Relaxed structures: AlNbO4

In AlNbO4, a fraction x of the Al atoms was replaced by V. Every composition used one cell of 12 atoms with 2 of these sites, and the atoms and the lattice relaxed.

AlNbO4 (C2/m), relaxed in r2SCAN (VASP):
{"group": "C2/m", "cell": {"a": 12.134, "b": 3.764, "c": 6.481, "beta": 107.78}, "sites": [["Al", "4i", 0.202, 0, 0.3235], ["Nb", "4i", 0.1047, 0, 0.7369], ["O", "4i", 0.0573, 0, 0.3624], ["O", "4i", 0.1409, 0, 0.0267], ["O", "4i", 0.1426, 0.5, 0.7036], ["O", "4i", 0.2368, 0.5, 0.3583]]}

AlVNb2O8 (Cm), spin-polarized, relaxed in PBEsol (VASP):
{"group": "Cm", "cell": {"a": 12.33, "b": 3.789, "c": 6.537, "beta": 107.65}, "sites": [["Al", "2a", 0.2994, 0.5, 0.6851], ["Nb", "2a", 0.1023, 0, 0.725], ["Nb", "2a", 0.394, 0.5, 0.2662], ["O", "2a", 0.0537, 0, 0.3629], ["O", "2a", 0.1408, 0, 0.016], ["O", "2a", 0.142, 0.5, 0.6995], ["O", "2a", 0.2417, 0.5, 0.3631], ["O", "2a", 0.2637, 0, 0.6499], ["O", "2a", 0.3577, 0.5, 0.9779], ["O", "2a", 0.3629, 0, 0.2994], ["O", "2a", 0.4418, 0.5, 0.6389], ["V", "2a", 0.2, 0, 0.3161]]}

AlVNb2O8 (Cm), spin-polarized, relaxed in HSE06 (VASP):
{"group": "Cm", "cell": {"a": 12.333, "b": 3.787, "c": 6.568, "beta": 107.53}, "sites": [["Al", "2a", 0.2999, 0.5, 0.6862], ["Nb", "2a", 0.1021, 0, 0.7273], ["Nb", "2a", 0.3942, 0.5, 0.2628], ["O", "2a", 0.0518, 0, 0.3632], ["O", "2a", 0.1377, 0, 0.0109], ["O", "2a", 0.141, 0.5, 0.6981], ["O", "2a", 0.2459, 0.5, 0.3696], ["O", "2a", 0.2625, 0, 0.6525], ["O", "2a", 0.3581, 0.5, 0.9785], ["O", "2a", 0.3633, 0, 0.2915], ["O", "2a", 0.4428, 0.5, 0.6404], ["V", "2a", 0.2006, 0, 0.319]]}

VNbO4 (C2/m), spin-polarized, relaxed in PBEsol (VASP):
{"group": "C2/m", "cell": {"a": 12.426, "b": 3.848, "c": 6.547, "beta": 107.75}, "sites": [["Nb", "4i", 0.1033, 0, 0.7251], ["O", "4i", 0.056, 0, 0.3616], ["O", "4i", 0.1357, 0.5, 0.6986], ["O", "4i", 0.1427, 0, 0.0173], ["O", "4i", 0.2389, 0.5, 0.3507], ["V", "4i", 0.2028, 0, 0.3139]]}
